Relaxed structures: WRu5

In WRu5, every Ru atom was replaced by Cu or Rh. Each began in the structure of WRu5, and the atoms and the lattice relaxed within its symmetry.

WRu5 (P-62m), relaxed in LDA (GPAW):
{"group": "P-62m", "cell": {"a": 4.674, "c": 4.248}, "sites": [["Ru", "2c", "1/3", "2/3", 0], ["Ru", "3g", 0, 0.6607, 0.5], ["W", "1a", 0, 0, 0]]}

WRu5 (P-62m), relaxed in TM (VASP):
{"group": "P-62m", "cell": {"a": 4.73, "c": 4.305}, "sites": [["Ru", "2c", "1/3", "2/3", 0], ["Ru", "3g", 0, 0.6606, 0.5], ["W", "1a", 0, 0, 0]]}

WRu5 (P-62m), relaxed in r2SCAN+SOC (our DFT code):
{"group": "P-62m", "cell": {"a": 4.731, "c": 4.296}, "sites": [["Ru", "2c", "1/3", "2/3", 0], ["Ru", "3g", 0, 0.6606, 0.5], ["W", "1a", 0, 0, 0]]}

WRu5 (P-62m), relaxed in HISS (our DFT code):
{"group": "P-62m", "cell": {"a": 4.685, "c": 4.249}, "sites": [["Ru", "2c", "1/3", "2/3", 0], ["Ru", "3g", 0, 0.6594, 0.5], ["W", "1a", 0, 0, 0]]}

WRu5 (P-62m), relaxed in HSE06 (our DFT code):
{"group": "P-62m", "cell": {"a": 4.705, "c": 4.264}, "sites": [["Ru", "2c", "1/3", "2/3", 0], ["Ru", "3g", 0, 0.6596, 0.5], ["W", "1a", 0, 0, 0]]}

WCu5 (P-62m), relaxed in PBEsol (our DFT code):
{"group": "P-62m", "cell": {"a": 4.445, "c": 4.247}, "sites": [["Cu", "2c", "1/3", "2/3", 0], ["Cu", "3g", 0, 0.6636, 0.5], ["W", "1a", 0, 0, 0]]}

WCu5 (P-62m), relaxed in LDA (GPAW):
{"group": "P-62m", "cell": {"a": 4.404, "c": 4.211}, "sites": [["Cu", "2c", "1/3", "2/3", 0], ["Cu", "3g", 0, 0.6631, 0.5], ["W", "1a", 0, 0, 0]]}

WCu5 (P-62m), relaxed in r2SCAN+SOC (our DFT code):
{"group": "P-62m", "cell": {"a": 4.462, "c": 4.263}, "sites": [["Cu", "2c", "1/3", "2/3", 0], ["Cu", "3g", 0, 0.6633, 0.5], ["W", "1a", 0, 0, 0]]}

WCu5 (P-62m), relaxed in HSE06 (our DFT code):
{"group": "P-62m", "cell": {"a": 4.489, "c": 4.3}, "sites": [["Cu", "2c", "1/3", "2/3", 0], ["Cu", "3g", 0, 0.664, 0.5], ["W", "1a", 0, 0, 0]]}

WRh5 (P-62m), relaxed in LDA (GPAW):
{"group": "P-62m", "cell": {"a": 4.674, "c": 4.297}, "sites": [["Rh", "2c", "1/3", "2/3", 0], ["Rh", "3g", 0, 0.6647, 0.5], ["W", "1a", 0, 0, 0]]}

WRh5 (P-62m), relaxed in TM (VASP):
{"group": "P-62m", "cell": {"a": 4.72, "c": 4.348}, "sites": [["Rh", "2c", "1/3", "2/3", 0], ["Rh", "3g", 0, 0.6639, 0.5], ["W", "1a", 0, 0, 0]]}

WRh5 (P-62m), relaxed in r2SCAN+SOC (our DFT code):
{"group": "P-62m", "cell": {"a": 4.72, "c": 4.341}, "sites": [["Rh", "2c", "1/3", "2/3", 0], ["Rh", "3g", 0, 0.6646, 0.5], ["W", "1a", 0, 0, 0]]}

WRh5 (P-62m), relaxed in HISS (our DFT code):
{"group": "P-62m", "cell": {"a": 4.68, "c": 4.292}, "sites": [["Rh", "2c", "1/3", "2/3", 0], ["Rh", "3g", 0, 0.6644, 0.5], ["W", "1a", 0, 0, 0]]}

WRh5 (P-62m), relaxed in HSE06 (our DFT code):
{"group": "P-62m", "cell": {"a": 4.697, "c": 4.309}, "sites": [["Rh", "2c", "1/3", "2/3", 0], ["Rh", "3g", 0, 0.6644, 0.5], ["W", "1a", 0, 0, 0]]}

WCu5 (P-62m), held on the lattice of WRu5, relaxed in r2SCAN (our DFT code):
{"group": "P-62m", "cell": {"a": 4.73, "c": 4.295}, "sites": [["Cu", "2c", "1/3", "2/3", 0], ["Cu", "3g", 0, 0.6711, 0.5], ["W", "1a", 0, 0, 0]]}

WCu5 (P-62m), held on the lattice of WRu5, relaxed in PBEsol (our DFT code):
{"group": "P-62m", "cell": {"a": 4.709, "c": 4.28}, "sites": [["Cu", "2c", "1/3", "2/3", 0], ["Cu", "3g", 0, 0.6706, 0.5], ["W", "1a", 0, 0, 0]]}

WCu5 (P-62m), held on the lattice of WRu5, relaxed in LDA (GPAW):
{"group": "P-62m", "cell": {"a": 4.674, "c": 4.248}, "sites": [["Cu", "2c", "1/3", "2/3", 0], ["Cu", "3g", 0, 0.6703, 0.5], ["W", "1a", 0, 0, 0]]}

WCu5 (P-62m), held on the lattice of WRu5, relaxed in r2SCAN+SOC (our DFT code):
{"group": "P-62m", "cell": {"a": 4.73, "c": 4.296}, "sites": [["Cu", "2c", "1/3", "2/3", 0], ["Cu", "3g", 0, 0.6708, 0.5], ["W", "1a", 0, 0, 0]]}

WCu5 (P-62m), held on the lattice of WRu5, relaxed in HSE06 (our DFT code):
{"group": "P-62m", "cell": {"a": 4.705, "c": 4.264}, "sites": [["Cu", "2c", "1/3", "2/3", 0], ["Cu", "3g", 0, 0.6674, 0.5], ["W", "1a", 0, 0, 0]]}
